Crystal record: Mg4IrAuIn2 (P-6m2)

Mg4IrAuIn2 was modelled from Mg4IrNiIn2 (P-6m2) by replacing Ni by Au.

How was it computed?
The geometry is from r2SCAN (our DFT code, 500 eV cutoff) under symmetry constraints. Values from PBEsol (our DFT code) and the machine-learned potential MACE-MPA-0 follow a separate relaxation.

Computing times, on virtual CPUs of a shared AMD EPYC server
Method | k-points | One run
r2SCAN (our DFT code) | 10×10×5 | 88 s on 1 CPU
r2SCAN (VASP) | 10×10×5 | not given
PBEsol (our DFT code) | 10×10×5 | 54 s on 1 CPU
r2SCAN+rVV10 (our DFT code) | 10×10×5 | 95 s on 2 CPUs
HSE06 (our DFT code) | 8×8×4 | 79 s on 6 CPUs
HSE12s (our DFT code) | 8×8×4 | 77 s on 6 CPUs
MACE-MPA-0 | n/a | under 1 s on 1 CPU
One run is the wall time to compute the 8-atom cell from scratch, at fixed geometry with those k-points, plus any analysis of its bands, orbitals and charges, which differs between methods.

The density of states is a broadened average over interpolated bands, and can be 20% or more from the value at the Fermi level itself.

What does the calculation predict?
Property | r2SCAN | PBEsol | MACE-MPA-0
Formation energy (eV/atom) | −0.381 | −0.331 | −0.324
Volume per atom (Å³) | 20.01 | 19.80 | 20.48
Bulk modulus (GPa) | n/a | 82 | 71
Density of states at E_F (states/eV per atom) | 0.34 | 0.36 | n/a
Shear modulus (GPa) | n/a | 31 | 23
Debye temperature from elasticity (K) | n/a | 250 | 220
Highest phonon at Γ (cm⁻¹) | n/a | 298 | 303

It has no band gap in r2SCAN. It has none in HSE06 or HSE12s either.

What is known of its stability?
At 0 K, PBEsol finds an imaginary vibration in a supercell of 144 atoms, which may only come from too few k-points.

Where are the atoms?
The crystal is hexagonal (P-6m2). Its primitive cell in fractional coordinates:
a, b, c = 4.643, 4.643, 8.576 Å; α, β, γ = 90°, 90°, 120°
Mg 0 0 0.3369
Mg 0 0 0.6631
Mg 0.3333 0.6667 0.1839
Mg 0.3333 0.6667 0.8161
Au 0 0 0
In 0.6667 0.3333 0
In 0.6667 0.3333 0.5
Ir 0.3333 0.6667 0.5